Orthorhombic Sr2LaNi4O8 from first principles

The starting structure is that of Ba2HoCu4O8 (Cmmm), with Cu replaced by Ni, Ba replaced by Sr, and Ho replaced by La.

Method
VASP relaxed the atoms and the lattice in PBE+U, with PBE PAW potentials (O, Ni_pv, Sr_sv, La), a 520 eV cutoff, Gaussian smearing of 0.05 eV, U = 6.2 eV on Ni d and 6×6×6 k-points along the computed cell's own vectors. r2SCAN was run once at that geometry, with no U, from the same starting spins. The spins are collinear and spin–orbit coupling is left out, so no moment has an orbital part. An atom's moment is the part within a sphere round it, so the atoms' moments needn't add up to the cell's. In a test, such moments on V to Ni lay typically 0.2 to 0.4 μB from measured ordered moments. In a test, a search of spin orders like the one below ended with antiparallel spins for three in four known antiferromagnets, and with parallel ones for seven in eight ferromagnets.

Computing times, on virtual CPUs of a shared server
Method | k-points | Work | Runs | Total CPU time
PBE+U (VASP) | 6×6×6 | 1 cell of 15 atoms, relaxed | 51 | 88 h
r2SCAN (VASP) | 6×6×6 | 1 cell of 15 atoms, fixed geometry | 1 | 3.1 h
A total includes any relaxation, mostly from another method's geometry, and further runs for band edges, spin states, other properties or references, whose cells and meshes can differ.

A machine-learned potential finds that the relaxed structure, once disturbed, distorts and gains about 12 meV per atom or more. The relaxed crystal lies within 0.1 Å of the higher symmetry Cmmm. In a test of crystals so near a higher symmetry, about one in twenty had stopped over 1 meV per atom short of its minimum. In a metal, r2SCAN tends to overstate moments. The PBE+U formation energy is against the pure elements, each relaxed by the same method but with no U on Ni. It includes the fitted corrections of Wang et al. (2021) that the Materials Project uses: −0.687 eV for each O and −2.541 eV for each Ni. In a test on known compounds, such values lay typically 0.05 eV per atom from measured enthalpies, and over 0.18 in one case of ten. It doesn't show whether the crystal is stable against other compounds.

Structure
The crystal is orthorhombic (Amm2). Its 15-atom cell in fractional coordinates:
a, b, c = 3.848, 3.996, 13.611 Å; α, β, γ = 81.56°, 90°, 90°
O 0 0.7151 0.5698
O 0 0.2821 0.4357
O 0 0.5598 0.8805
O 0 0.4407 0.1185
O 0.5 0.0579 0.8842
O 0.5 0.943 0.1141
O 0 0.1446 0.7108
O 0 0.8559 0.2882
Ni 0 0.0713 0.8575
Ni 0 0.9292 0.1416
Ni 0 0.2129 0.5742
Ni 0 0.7867 0.4267
Sr 0.5 0.6359 0.7282
Sr 0.5 0.3647 0.2706
La 0.5 0.5003 0.9994

Spin moments in μB, in the same order of atoms:
PBE+U: 0.00 0.05 0.00 0.02 0.00 0.01 0.05 0.01 1.68 −1.65 1.60 1.72 0.00 0.00 0.00
r2SCAN: 0.10 0.19 0.05 −0.04 0.06 −0.04 0.15 0.04 1.47 −1.36 1.26 1.54 0.00 0.00 0.00

Results
Property | Method and value
Net spin moment of the 15-atom cell | PBE+U gives 3.49 μB, r2SCAN gives 3.47 μB
Formation energy | PBE+U gives −2.054 eV/atom
Volume | PBE+U gives 13.80 Å³ per atom

In PBE+U the state given has antiparallel spins that don't cancel, and no gap or one of under 0.1 eV. Its spins started with sizes of 3 μB on Ni. The crystal was first relaxed from a start with parallel spins, and two other patterns of signs were then tried at that geometry. The lower lay 3 meV per atom of Ni below the first state, so it was relaxed in its turn and is the one given. The first had parallel spins, with a net moment of 7.00 μB for this cell. So small a difference leaves the true order open. The relaxation kept the symmetry of the atoms and their starting spins. Any distortions of under 0.02 Å were then averaged out. The crystal started in the space group Cmmm and ended in Amm2. That change may belong to this one state at 0 K, and need not be seen in a sample.